Relaxed structures: SrGaP2O8

In SrGaP2O8, a fraction x of the Ga atoms was replaced by Al. Every composition used one cell of 24 atoms with 2 of these sites, and the atoms and the lattice relaxed.

Sr2AlGaP4O16 (C2/m), relaxed in PBEsol (VASP):
{"group": "C2/m", "cell": {"a": 16.337, "b": 5.138, "c": 8.008, "beta": 116.57}, "sites": [["Al", "2d", 0, 0.5, 0.5], ["Ga", "2a", 0, 0, 0], ["O", "4i", 0.0268, 0, 0.7926], ["O", "4i", 0.0285, 0.5, 0.3], ["O", "4i", 0.2023, 0, 0.8938], ["O", "4i", 0.2041, 0.5, 0.4078], ["O", "8j", 0.0939, 0.2481, 0.6165], ["O", "8j", 0.0995, 0.2551, 0.1256], ["P", "4i", 0.1044, 0, 0.7355], ["P", "4i", 0.1072, 0.5, 0.2458], ["Sr", "4i", 0.2484, 0.5, 0.7549]]}

SrAlP2O8 (C2/m), relaxed in r2SCAN (VASP):
{"group": "C2/m", "cell": {"a": 7.995, "b": 5.094, "c": 7.282, "beta": 92.93}, "sites": [["Al", "2c", 0, 0, 0.5], ["O", "4i", 0.1926, 0.5, 0.094], ["O", "4i", 0.2249, 0, 0.5607], ["O", "8j", 0.0268, 0.2537, 0.3133], ["P", "4i", 0.1359, 0.5, 0.2906], ["Sr", "2a", 0, 0, 0]]}

SrAlP2O8 (C2/m), relaxed in PBEsol (VASP):
{"group": "C2/m", "cell": {"a": 8.015, "b": 5.103, "c": 7.264, "beta": 92.57}, "sites": [["Al", "2c", 0, 0, 0.5], ["O", "4i", 0.1952, 0.5, 0.091], ["O", "4i", 0.2251, 0, 0.5595], ["O", "8j", 0.0269, 0.2524, 0.3113], ["P", "4i", 0.137, 0.5, 0.2892], ["Sr", "2a", 0, 0, 0]]}
